Relaxed structures: KAlSe2

Biaxial strain was applied to KAlSe2 in the (001) plane. Positive strain is tensile. The atoms and the rest of the lattice relaxed, so that the only stress is the imposed one.

KAlSe2 (I4/mcm), relaxed in HSE06 (VASP):
{"group": "I4/mcm", "cell": {"a": 8.12, "c": 6.436}, "sites": [["Al", "4b", 0, 0.5, 0.25], ["K", "4a", 0, 0, 0.25], ["Se", "8h", 0.1568, 0.3432, 0]]}

KAlSe2 (I4/mcm), relaxed in r2SCAN (VASP):
{"group": "I4/mcm", "cell": {"a": 8.079, "c": 6.422}, "sites": [["Al", "4b", 0, 0.5, 0.25], ["K", "4a", 0, 0, 0.25], ["Se", "8h", 0.158, 0.342, 0]]}

KAlSe2 (I4/mcm), relaxed in PBEsol+D3(BJ) (GPAW):
{"group": "I4/mcm", "cell": {"a": 7.739, "c": 6.315}, "sites": [["Al", "4b", 0, 0.5, 0.25], ["K", "4a", 0, 0, 0.25], ["Se", "8h", 0.1665, 0.3335, 0]]}

KAlSe2 (I4/mcm), relaxed in revTPSS (VASP):
{"group": "I4/mcm", "cell": {"a": 8.055, "c": 6.445}, "sites": [["Al", "4b", 0, 0.5, 0.25], ["K", "4a", 0, 0, 0.25], ["Se", "8h", 0.1593, 0.3407, 0]]}

KAlSe2 (I4/mcm), -2.4% biaxial strain in the (001) plane, relaxed in HSE06 (VASP):
{"group": "I4/mcm", "cell": {"a": 7.925, "c": 6.468}, "sites": [["Al", "4b", 0, 0.5, 0.25], ["K", "4a", 0, 0, 0.25], ["Se", "8h", 0.1597, 0.3403, 0]]}

KAlSe2 (I4/mcm), -2.4% biaxial strain in the (001) plane, relaxed in PBEsol (VASP):
{"group": "I4/mcm", "cell": {"a": 7.773, "c": 6.444}, "sites": [["Al", "4b", 0, 0.5, 0.25], ["K", "4a", 0, 0, 0.25], ["Se", "8h", 0.1644, 0.3356, 0.5]]}

KAlSe2 (I4/mcm), -2.4% biaxial strain in the (001) plane, relaxed in r2SCAN (VASP):
{"group": "I4/mcm", "cell": {"a": 7.885, "c": 6.46}, "sites": [["Al", "4b", 0, 0.5, 0.25], ["K", "4a", 0, 0, 0.25], ["Se", "8h", 0.1608, 0.3392, 0.5]]}

KAlSe2 (I4/mcm), -2.4% biaxial strain in the (001) plane, relaxed in PBEsol+D3(BJ) (GPAW):
{"group": "I4/mcm", "cell": {"a": 7.553, "c": 6.36}, "sites": [["Al", "4b", 0, 0.5, 0.25], ["K", "4a", 0, 0, 0.25], ["Se", "8h", 0.1692, 0.3308, 0.5]]}

KAlSe2 (I4/mcm), -2.4% biaxial strain in the (001) plane, relaxed in revTPSS (VASP):
{"group": "I4/mcm", "cell": {"a": 7.862, "c": 6.477}, "sites": [["Al", "4b", 0, 0.5, 0.25], ["K", "4a", 0, 0, 0.25], ["Se", "8h", 0.1622, 0.3378, 0.5]]}

KAlSe2 (I4/mcm), -1.2% biaxial strain in the (001) plane, relaxed in HSE06 (VASP):
{"group": "I4/mcm", "cell": {"a": 8.023, "c": 6.451}, "sites": [["Al", "4b", 0, 0.5, 0.25], ["K", "4a", 0, 0, 0.25], ["Se", "8h", 0.1582, 0.3418, 0]]}

KAlSe2 (I4/mcm), -1.2% biaxial strain in the (001) plane, relaxed in PBEsol (VASP):
{"group": "I4/mcm", "cell": {"a": 7.868, "c": 6.423}, "sites": [["Al", "4b", 0, 0.5, 0.25], ["K", "4a", 0, 0, 0.25], ["Se", "8h", 0.163, 0.337, 0]]}

KAlSe2 (I4/mcm), -1.2% biaxial strain in the (001) plane, relaxed in r2SCAN (VASP):
{"group": "I4/mcm", "cell": {"a": 7.982, "c": 6.44}, "sites": [["Al", "4b", 0, 0.5, 0.25], ["K", "4a", 0, 0, 0.25], ["Se", "8h", 0.1594, 0.3406, 0]]}

KAlSe2 (I4/mcm), -1.2% biaxial strain in the (001) plane, relaxed in PBEsol+D3(BJ) (GPAW):
{"group": "I4/mcm", "cell": {"a": 7.646, "c": 6.336}, "sites": [["Al", "4b", 0, 0.5, 0.25], ["K", "4a", 0, 0, 0.25], ["Se", "8h", 0.1679, 0.3321, 0.5]]}

KAlSe2 (I4/mcm), -1.2% biaxial strain in the (001) plane, relaxed in revTPSS (VASP):
{"group": "I4/mcm", "cell": {"a": 7.958, "c": 6.46}, "sites": [["Al", "4b", 0, 0.5, 0.25], ["K", "4a", 0, 0, 0.25], ["Se", "8h", 0.1607, 0.3393, 0]]}

KAlSe2 (I4/mcm), +1.2% biaxial strain in the (001) plane, relaxed in HSE06 (VASP):
{"group": "I4/mcm", "cell": {"a": 8.218, "c": 6.423}, "sites": [["Al", "4b", 0, 0.5, 0.25], ["K", "4a", 0, 0, 0.25], ["Se", "8h", 0.1553, 0.3447, 0]]}

KAlSe2 (I4/mcm), +1.2% biaxial strain in the (001) plane, relaxed in PBEsol (VASP):
{"group": "I4/mcm", "cell": {"a": 8.06, "c": 6.389}, "sites": [["Al", "4b", 0, 0.5, 0.25], ["K", "4a", 0, 0, 0.25], ["Se", "8h", 0.1601, 0.3399, 0]]}

KAlSe2 (I4/mcm), +1.2% biaxial strain in the (001) plane, relaxed in r2SCAN (VASP):
{"group": "I4/mcm", "cell": {"a": 8.176, "c": 6.406}, "sites": [["Al", "4b", 0, 0.5, 0.25], ["K", "4a", 0, 0, 0.25], ["Se", "8h", 0.1566, 0.3434, 0]]}

KAlSe2 (I4/mcm), +1.2% biaxial strain in the (001) plane, relaxed in PBEsol+D3(BJ) (GPAW):
{"group": "I4/mcm", "cell": {"a": 7.832, "c": 6.295}, "sites": [["Al", "4b", 0, 0.5, 0.25], ["K", "4a", 0, 0, 0.25], ["Se", "8h", 0.1651, 0.3349, 0]]}

KAlSe2 (I4/mcm), +1.2% biaxial strain in the (001) plane, relaxed in revTPSS (VASP):
{"group": "I4/mcm", "cell": {"a": 8.152, "c": 6.432}, "sites": [["Al", "4b", 0, 0.5, 0.25], ["K", "4a", 0, 0, 0.25], ["Se", "8h", 0.1578, 0.3422, 0]]}

KAlSe2 (I4/mcm), +2.4% biaxial strain in the (001) plane, relaxed in HSE06 (VASP):
{"group": "I4/mcm", "cell": {"a": 8.315, "c": 6.412}, "sites": [["Al", "4b", 0, 0.5, 0.25], ["K", "4a", 0, 0, 0.25], ["Se", "8h", 0.1539, 0.3461, 0]]}

KAlSe2 (I4/mcm), +2.4% biaxial strain in the (001) plane, relaxed in PBEsol (VASP):
{"group": "I4/mcm", "cell": {"a": 8.155, "c": 6.375}, "sites": [["Al", "4b", 0, 0.5, 0.25], ["K", "4a", 0, 0, 0.25], ["Se", "8h", 0.1586, 0.3414, 0]]}

KAlSe2 (I4/mcm), +2.4% biaxial strain in the (001) plane, relaxed in r2SCAN (VASP):
{"group": "I4/mcm", "cell": {"a": 8.273, "c": 6.392}, "sites": [["Al", "4b", 0, 0.5, 0.25], ["K", "4a", 0, 0, 0.25], ["Se", "8h", 0.1552, 0.3448, 0]]}

KAlSe2 (I4/mcm), +2.4% biaxial strain in the (001) plane, relaxed in PBEsol+D3(BJ) (GPAW):
{"group": "I4/mcm", "cell": {"a": 7.925, "c": 6.276}, "sites": [["Al", "4b", 0, 0.5, 0.25], ["K", "4a", 0, 0, 0.25], ["Se", "8h", 0.1637, 0.3363, 0]]}

KAlSe2 (I4/mcm), +2.4% biaxial strain in the (001) plane, relaxed in revTPSS (VASP):
{"group": "I4/mcm", "cell": {"a": 8.248, "c": 6.42}, "sites": [["Al", "4b", 0, 0.5, 0.25], ["K", "4a", 0, 0, 0.25], ["Se", "8h", 0.1563, 0.3437, 0]]}

KAlSe2 (I4/mcm), +2.4% biaxial strain in the (001) plane, other dimensions held, relaxed in HSE06 (VASP):
{"group": "I4/mcm", "cell": {"a": 8.315, "c": 6.436}, "sites": [["Al", "4b", 0, 0.5, 0.25], ["K", "4a", 0, 0, 0.25], ["Se", "8h", 0.1536, 0.3464, 0]]}

KAlSe2 (I4/mcm), +2.4% biaxial strain in the (001) plane, other dimensions held, relaxed in PBEsol (VASP):
{"group": "I4/mcm", "cell": {"a": 8.155, "c": 6.405}, "sites": [["Al", "4b", 0, 0.5, 0.25], ["K", "4a", 0, 0, 0.25], ["Se", "8h", 0.1583, 0.3417, 0]]}

KAlSe2 (I4/mcm), +2.4% biaxial strain in the (001) plane, other dimensions held, relaxed in r2SCAN (VASP):
{"group": "I4/mcm", "cell": {"a": 8.273, "c": 6.422}, "sites": [["Al", "4b", 0, 0.5, 0.25], ["K", "4a", 0, 0, 0.25], ["Se", "8h", 0.155, 0.345, 0]]}

KAlSe2 (I4/mcm), +2.4% biaxial strain in the (001) plane, other dimensions held, relaxed in PBEsol+D3(BJ) (GPAW):
{"group": "I4/mcm", "cell": {"a": 7.925, "c": 6.315}, "sites": [["Al", "4b", 0, 0.5, 0.25], ["K", "4a", 0, 0, 0.25], ["Se", "8h", 0.1633, 0.3367, 0]]}

KAlSe2 (I4/mcm), +2.4% biaxial strain in the (001) plane, other dimensions held, relaxed in revTPSS (VASP):
{"group": "I4/mcm", "cell": {"a": 8.248, "c": 6.445}, "sites": [["Al", "4b", 0, 0.5, 0.25], ["K", "4a", 0, 0, 0.25], ["Se", "8h", 0.1561, 0.3439, 0]]}
